Orthorhombic TaWCN from first principles

This crystal was modelled from NbWCN (Cm; itself made from WN by substitution) by rearranging the C and N atoms into a pattern of space group Pmn21, then replacing Nb by Ta.

How was it computed?
We optimised the atoms and lattice with plane-wave LDA, keeping the symmetry. For comparison we relaxed it with the machine-learned potential PET-MAD-S 1.6.

Computing times, on virtual CPUs of a shared Intel Xeon (Granite Rapids) server
Method | k-points | One run
LDA | 14×7×8 | 2.2 min on 1 CPU
r2SCAN | 14×7×8 | 4.8 min on 2 CPUs
PET-MAD-S 1.6 | n/a | under 1 s on 1 CPU
One run is the wall time to compute the 8-atom cell from scratch, at fixed geometry with those k-points, plus any analysis of its bands, orbitals and charges, which differs between methods.

The density of states is a broadened average over interpolated bands, and can be 20% or more from the value at the Fermi level itself. The formation energy's elemental references include diamond-cubic C.

Where are the atoms?
The crystal is orthorhombic (Pmn21). Its primitive cell in JSON:
{"lattice_angstrom": [[0.0, -2.896, 0.0], [4.2994, 0.0, 3.6867], [-3.2753, 0.0, 3.8196]], "species": ["C", "C", "N", "N", "Ta", "Ta", "W", "W"], "fractional": [[0.0, 0.503, 0.6649], [0.5, 0.4972, 0.1649], [0.5, 0.004, 0.1644], [0.0, 0.9962, 0.6644], [0.0, 0.7493, 0.9962], [0.5, 0.2509, 0.4962], [0.0, 0.2525, 0.0014], [0.5, 0.7476, 0.5014]]}

What is known of its stability?
At 0 K, PET-MAD-S 1.6 finds no imaginary vibration in a supercell of 32 atoms.

What does the calculation predict?
Property | LDA | PET-MAD-S 1.6
Formation energy (eV/atom) | −0.828 | −0.663
Volume per atom (Å³) | 10.32 | 10.70
Bulk modulus (GPa) | n/a | 290
Density of states at E_F (states/eV per atom) | 0.10 | n/a

It has no band gap in LDA, and the states at the Fermi level are mainly W d and Ta d.